Relaxed structures: GeO2

Hydrostatic pressure was applied to GeO2. The atoms and the lattice relaxed at each pressure.

GeO2 (P42/mnm), at 4 GPa, relaxed in LDA (VASP):
{"group": "P4_2/mnm", "cell": {"a": 4.356, "c": 2.864}, "sites": [["Ge", "2a", 0, 0, 0], ["O", "4f", 0.1948, 0.8052, 0.5]]}

GeO2 (P42/mnm), at 8 GPa, relaxed in LDA (VASP):
{"group": "P4_2/mnm", "cell": {"a": 4.33, "c": 2.856}, "sites": [["Ge", "2a", 0, 0, 0], ["O", "4f", 0.1952, 0.8048, 0.5]]}

GeO2 (P42/mnm), at 12 GPa, relaxed in LDA (VASP):
{"group": "P4_2/mnm", "cell": {"a": 4.307, "c": 2.848}, "sites": [["Ge", "2a", 0, 0, 0], ["O", "4f", 0.1955, 0.8045, 0.5]]}

GeO2 (P42/mnm), at 16 GPa, relaxed in LDA (VASP):
{"group": "P4_2/mnm", "cell": {"a": 4.286, "c": 2.841}, "sites": [["Ge", "2a", 0, 0, 0], ["O", "4f", 0.1958, 0.8042, 0.5]]}

GeO2 (P42/mnm), at 16 GPa, relaxed in PBE (Quantum ESPRESSO):
{"group": "P4_2/mnm", "cell": {"a": 4.364, "c": 2.874}, "sites": [["Ge", "2a", 0, 0, 0], ["O", "4f", 0.1951, 0.8048, 0.5]]}
